Relaxed structures: LiSbSe2

One point defect at a time was put into LiSbSe2: Se vacancy (1-fold site); Sb interstitial. The perfect cell has 32 atoms. Its lattice was held, and the atoms relaxed.

LiSbSe2 (P21/m), relaxed in PBE:
{"group": "P2_1/m", "cell": {"a": 5.796, "b": 5.746, "c": 5.948, "beta": 92.16}, "sites": [["Li", "2e", 0.253, 0.25, 0.0001], ["Sb", "2e", 0.2293, 0.75, 0.5748], ["Se", "2e", 0.2406, 0.25, 0.501], ["Se", "2e", 0.2526, 0.75, 0.001]]}

A neutral Sb interstitial in LiSbSe2 (P21/m), 32-atom cell, relaxed in PBE:
33
Lattice="-5.6758 5.9485 5.6383 5.6785 5.5357 -6.0415 -5.9124 5.5312 -6.2489" pbc="T T T"
Sb -1.585 9.403 -9.614
Se -1.419 12.382 -9.389
Se 1.513 9.449 -9.194
Li 0.038 10.921 -7.559
Li -4.278 15.369 -6.586
Li -1.473 6.732 -6.376
Li -4.242 9.718 -6.447
Se -4.324 12.525 -6.37
Se -4.267 6.772 -6.264
Se -1.461 9.484 -6.229
Sb 4.402 6.777 -6.139
Se 1.549 6.719 -6.002
Sb -4.38 12.626 -3.785
Sb -4.174 6.945 -3.663
Sb -1.363 9.667 -3.63
Se -7.257 12.572 -3.616
Sb 1.522 6.815 -3.357
Se -4.392 9.663 -3.382
Se -1.453 12.555 -3.432
Se 1.407 9.821 -3.326
Se -1.298 6.821 -3.212
Sb -7.155 9.735 -3.227
Se 1.613 4.069 -3.085
Sb -1.401 4.004 -3.04
Li -4.388 9.737 -0.516
Se -7.13 9.94 -0.525
Li -1.335 6.981 -0.362
Se -1.251 4.059 -0.255
Se -4.166 6.994 -0.294
Se -1.23 9.781 -0.33
Li -7.432 7.417 -0.235
Li -3.846 3.852 0.088
Sb -4.206 7.023 2.31
